Relaxed structures: Ta2Sn

In Ta2Sn, every Sn atom was replaced by Al, Ge or Pb. Each began in the structure of Ta2Sn, and the atoms and the lattice relaxed within its symmetry.

Ta2Sn (I4/mmm), relaxed in optB88-vdW (VASP):
{"group": "I4/mmm", "cell": {"a": 3.558, "c": 9.131}, "sites": [["Sn", "2a", 0, 0, 0], ["Ta", "4e", 0, 0, 0.3254]]}

Ta2Sn (I4/mmm), relaxed in SOGGA (VASP):
{"group": "I4/mmm", "cell": {"a": 3.507, "c": 9.037}, "sites": [["Sn", "2a", 0, 0, 0], ["Ta", "4e", 0, 0, 0.3261]]}

Ta2Sn (I4/mmm), relaxed in HSEsol (our DFT code):
{"group": "I4/mmm", "cell": {"a": 3.515, "c": 8.982}, "sites": [["Sn", "2a", 0, 0, 0], ["Ta", "4e", 0, 0, 0.3264]]}

Ta2Al (I4/mmm), relaxed in SOGGA (VASP):
{"group": "I4/mmm", "cell": {"a": 3.401, "c": 8.798}, "sites": [["Al", "2a", 0, 0, 0], ["Ta", "4e", 0, 0, 0.3319]]}

Ta2Al (I4/mmm), relaxed in HSEsol (our DFT code):
{"group": "I4/mmm", "cell": {"a": 3.397, "c": 8.868}, "sites": [["Al", "2a", 0, 0, 0], ["Ta", "4e", 0, 0, 0.329]]}

Ta2Ge (I4/mmm), relaxed in SOGGA (VASP):
{"group": "I4/mmm", "cell": {"a": 3.391, "c": 8.667}, "sites": [["Ge", "2a", 0, 0, 0], ["Ta", "4e", 0, 0, 0.3345]]}

Ta2Ge (I4/mmm), relaxed in HSEsol (our DFT code):
{"group": "I4/mmm", "cell": {"a": 3.397, "c": 8.634}, "sites": [["Ge", "2a", 0, 0, 0], ["Ta", "4e", 0, 0, 0.3362]]}

Ta2Pb (I4/mmm), relaxed in optB88-vdW (VASP):
{"group": "I4/mmm", "cell": {"a": 3.587, "c": 9.41}, "sites": [["Pb", "2a", 0, 0, 0], ["Ta", "4e", 0, 0, 0.3209]]}

Ta2Pb (I4/mmm), relaxed in SOGGA (VASP):
{"group": "I4/mmm", "cell": {"a": 3.54, "c": 9.23}, "sites": [["Pb", "2a", 0, 0, 0], ["Ta", "4e", 0, 0, 0.3227]]}

Ta2Pb (I4/mmm), relaxed in HSEsol (our DFT code):
{"group": "I4/mmm", "cell": {"a": 3.548, "c": 9.136}, "sites": [["Pb", "2a", 0, 0, 0], ["Ta", "4e", 0, 0, 0.3241]]}

Ta2Ge (I4/mmm), held on the lattice of Ta2Sn, relaxed in SOGGA (VASP):
{"group": "I4/mmm", "cell": {"a": 3.507, "c": 9.036}, "sites": [["Ge", "2a", 0, 0, 0], ["Ta", "4e", 0, 0, 0.3334]]}

Ta2Ge (I4/mmm), held on the lattice of Ta2Sn, relaxed in HSEsol (our DFT code):
{"group": "I4/mmm", "cell": {"a": 3.515, "c": 8.983}, "sites": [["Ge", "2a", 0, 0, 0], ["Ta", "4e", 0, 0, 0.3357]]}
